Magnetic moments of Ag2Pb2Ni3O6 (P-31m)

The starting structure is that of Ag5Pb2O6 (P-31m), with the Ag on one of its sites replaced by Ni.

VASP relaxed the atoms and the lattice in PBE+U, with PBE PAW potentials (O, Ni_pv, Ag, Pb_d), a 520 eV cutoff, Gaussian smearing of 0.05 eV, U = 6.2 eV on Ni d and 4×4×2 k-points along the computed cell's own vectors. r2SCAN was run once at that geometry, with no U, from the same starting spins. The spins are collinear and spin–orbit coupling is left out, so no moment has an orbital part. An atom's moment is the part within a sphere round it, so the atoms' moments needn't add up to the cell's. In a test, such moments on V to Ni lay typically 0.2 to 0.4 μB from measured ordered moments. In a test, a search of spin orders like the one below ended with antiparallel spins for three in four known antiferromagnets, and with parallel ones for seven in eight ferromagnets.

Computing times, on virtual CPUs of a shared server
Method | k-points | Work | Runs | Total CPU time
PBE+U (VASP) | 4×4×2 | 1 cell of 26 atoms, relaxed | 11 | 16 h
r2SCAN (VASP) | 4×4×2 | 1 cell of 26 atoms, fixed geometry | 1 | 72 min
A total includes any relaxation, mostly from another method's geometry, and further runs for band edges, spin states, other properties or references, whose cells and meshes can differ.

A machine-learned potential finds that the relaxed structure, once disturbed, distorts and gains about 136 meV per atom or more. In a metal, r2SCAN tends to overstate moments. The PBE+U formation energy is against the pure elements, each relaxed by the same method but with no U on Ni. It includes the fitted corrections of Wang et al. (2021) that the Materials Project uses: −0.687 eV for each O and −2.541 eV for each Ni. In a test on known compounds, such values lay typically 0.05 eV per atom from measured enthalpies, and over 0.18 in one case of ten. It doesn't show whether the crystal is stable against other compounds.

Property | Method and value
Net spin moment of the 26-atom cell | PBE+U gives 0.00 μB, r2SCAN gives 0.00 μB
Formation energy | PBE+U gives −0.693 eV/atom
Volume | PBE+U gives 15.50 Å³ per atom

In PBE+U the state given has antiparallel spins that cancel, and no gap or one of under 0.1 eV. Its spins started with sizes of 3 μB on Ni. The cell was doubled to hold this order. The crystal was first relaxed from a start with parallel spins, and two other patterns of signs were then tried at that geometry. The lower lay 11 meV per atom of Ni below the first state, so it was relaxed in its turn and is the one given. The first had parallel spins, with a net moment of 8.81 μB for this cell. An order that wasn't tried may lie lower. The relaxation kept the symmetry of the atoms and their starting spins. Any distortions of under 0.02 Å were then averaged out.

The crystal is trigonal (P-31m). Its 26-atom cell in extended XYZ format, in Å:
26
Lattice="6.1627 0 0 -3.0813 5.337 0 0 0 12.2507" pbc="T T T"
O 1.937 3.354 1.651
O 1.145 1.983 4.474
O -1.937 3.354 4.474
O 3.873 0 4.474
O -1.145 1.983 1.651
O 2.289 0 1.651
O 1.937 3.354 7.776
O 1.145 1.983 10.6
O -1.937 3.354 10.6
O 3.873 0 10.6
O -1.145 1.983 7.776
O 2.289 0 7.776
Ni -1.541 2.669 0
Ni 3.081 0 0
Ni 1.541 2.669 0
Ni -1.541 2.669 6.125
Ni 3.081 0 6.125
Ni 1.541 2.669 6.125
Ag 0 0 1.459
Ag 0 0 4.666
Ag 0 0 7.585
Ag 0 0 10.791
Pb 3.081 1.779 3.063
Pb 0 3.558 3.063
Pb 3.081 1.779 9.188
Pb 0 3.558 9.188

Spin moments in μB, in the same order of atoms:
PBE+U: 0.04 −0.04 −0.04 −0.04 0.04 0.04 −0.04 0.04 0.04 0.04 −0.04 −0.04 1.47 1.47 1.47 −1.47 −1.47 −1.47 0.02 −0.02 −0.02 0.02 0.00 0.00 0.00 0.00
r2SCAN: 0.10 −0.10 −0.10 −0.10 0.10 0.10 −0.10 0.10 0.10 0.10 −0.10 −0.10 1.29 1.29 1.29 −1.29 −1.29 −1.29 0.03 −0.03 −0.03 0.03 0.00 0.00 0.00 0.00